Crystal record: ZrMoS2Te2 (P-6m2)

This crystal was derived from TiMoS2Te2 (P-6m2; itself made from MoTe2 by substitution) by replacing Ti by Zr.

r2SCAN+rVV10: meta-GGA DFT (VASP), gave the structure
HSE06: hybrid DFT (VASP), at the r2SCAN+rVV10 geometry
HSE12: hybrid DFT (VASP), at the r2SCAN+rVV10 geometry
optPBE-vdW: plane-wave DFT (VASP), relaxed for itself

Computing times, on virtual CPUs of a shared AMD EPYC server
Method | k-points | One run
r2SCAN+rVV10 (VASP) | 14×14×3 | not given
optPBE-vdW (VASP) | 14×14×3 | not given
SCAN (GPAW) | 14×14×3 | 4.4 min on 4 CPUs
HSE06 (VASP) | 14×14×4 | not given
HSE12 (VASP) | 14×14×4 | not given
PBEsol+DMFT (w2dynamics) | 14×14×4 | not given
One run is the wall time to compute the 6-atom cell from scratch, at fixed geometry with those k-points, plus any analysis of its bands, orbitals and charges, which differs between methods. HSE06 (VASP) takes its exact exchange from every second k-point along each axis. HSE12 (VASP) takes its exact exchange from every second k-point along each axis. DMFT's k-points and times are for primitive cells, which can have fewer atoms, and one run covers its bands and all the iterations of its loop.

The formation energy's elemental references include the S8 molecule. HSE06 tends to make a metal's bands too wide and its moments too large, so a GGA is often nearer to measurement. HSE12 tends to make a metal's bands too wide and its moments too large, so a GGA is often nearer to measurement. HSE12 is a refit of the screened hybrid HSE06, with more exact exchange. optPBE-vdW is a nonlocal van der Waals functional whose exchange was fitted to molecular dimers. The density of states is a broadened average over interpolated bands, and can be 20% or more from the value at the Fermi level itself.

The crystal is hexagonal (P-6m2). Its primitive cell in POSCAR format:
ZrMoS2Te2
1.0
3.3309 0 0
-1.6655 2.8847 0
0 0 14.1333
S Zr Mo Te
2 1 1 2
Direct
0 0 0.3934
0 0 0.6066
0 0 0
0.3333 0.6667 0.5
0.3333 0.6667 0.8422
0.3333 0.6667 0.1578

Method | Formation energy (eV/atom) | Volume per atom (Å³) | Density of states at E_F (states/eV per atom)
r2SCAN+rVV10 | −0.758 | 22.63 | 0.59
HSE06 | n/a | n/a | 0.44
HSE12 | n/a | n/a | 0.39
optPBE-vdW | −0.702 | 23.56 | 0.65

It has no band gap in r2SCAN+rVV10, and the states at the Fermi level are mainly Zr d and Te p. It has none in HSE06 or HSE12 either. Dynamical mean-field theory (PBEsol+DMFT in w2dynamics; U = 3.2 eV and J = 0.53 eV on Mo d; a static U of 3 eV on S p and 2 eV on Te p) describes the paramagnet at 600 K. Such results depend on U and J, and some true Mott insulators stay metals. The paramagnet is a Fermi liquid. It has a mass enhancement of 1.0 and no large unscreened d moment.